Relaxed structures: HfZr3O8

In HfZr3O8, one Zr atom in 6 (site 1 of 2) was replaced by Sb or Bi. All runs used one cell of 24 atoms, in which the atoms and the lattice relaxed.

HfZr3O8 (Pmm2), relaxed in PBE (VASP):
{"group": "Pmm2", "cell": {"a": 3.615, "b": 7.227, "c": 5.268}, "sites": [["Hf", "1b", 0, 0.5, 0.0015], ["O", "1c", 0.5, 0, 0.1941], ["O", "1c", 0.5, 0, 0.6936], ["O", "1d", 0.5, 0.5, 0.1916], ["O", "1d", 0.5, 0.5, 0.696], ["O", "2g", 0, 0.2516, 0.8071], ["O", "2g", 0, 0.2529, 0.3051], ["Zr", "1a", 0, 0, 0.9987], ["Zr", "2h", 0.5, 0.251, 0.5]]}

Sb substituting for Zr (site 1 of 2) in HfZr3O8 (Pmm2), 1 in 6, spin-polarized, relaxed in PBE (VASP):
{"group": "Amm2", "cell": {"a": 7.316, "b": 7.206, "c": 10.643}, "sites": [["Hf", "2b", 0.5, 0, 0.5124], ["Hf", "2b", 0.5, 0, 0.9864], ["O", "4c", 0.2323, 0, 0.3445], ["O", "4c", 0.2445, 0, 0.5945], ["O", "4c", 0.2635, 0, 0.0973], ["O", "4c", 0.2798, 0, 0.8423], ["O", "4d", 0, 0.2394, 0.9013], ["O", "4d", 0, 0.2445, 0.1549], ["O", "4e", 0.5, 0.2368, 0.4054], ["O", "4e", 0.5, 0.2381, 0.6548], ["Sb", "2a", 0, 0, 0.0167], ["Zr", "2a", 0, 0, 0.4941], ["Zr", "8f", 0.2525, 0.25, 0.7501]]}

Bi substituting for Zr (site 1 of 2) in HfZr3O8 (Pmm2), 1 in 6, spin-polarized, relaxed in PBE (VASP):
{"group": "Amm2", "cell": {"a": 7.278, "b": 7.314, "c": 10.683}, "sites": [["Bi", "2a", 0, 0, 0.0035], ["Hf", "2b", 0.5, 0, 0.5034], ["Hf", "2b", 0.5, 0, 0.989], ["O", "4c", 0.2473, 0, 0.593], ["O", "4c", 0.2587, 0, 0.345], ["O", "4c", 0.2645, 0, 0.8439], ["O", "4c", 0.2692, 0, 0.1024], ["O", "4d", 0, 0.24, 0.3969], ["O", "4d", 0, 0.2471, 0.6562], ["O", "4e", 0.5, 0.2319, 0.6557], ["O", "4e", 0.5, 0.2473, 0.4071], ["Zr", "2a", 0, 0, 0.502], ["Zr", "8f", 0.2536, 0.2486, 0.2504]]}
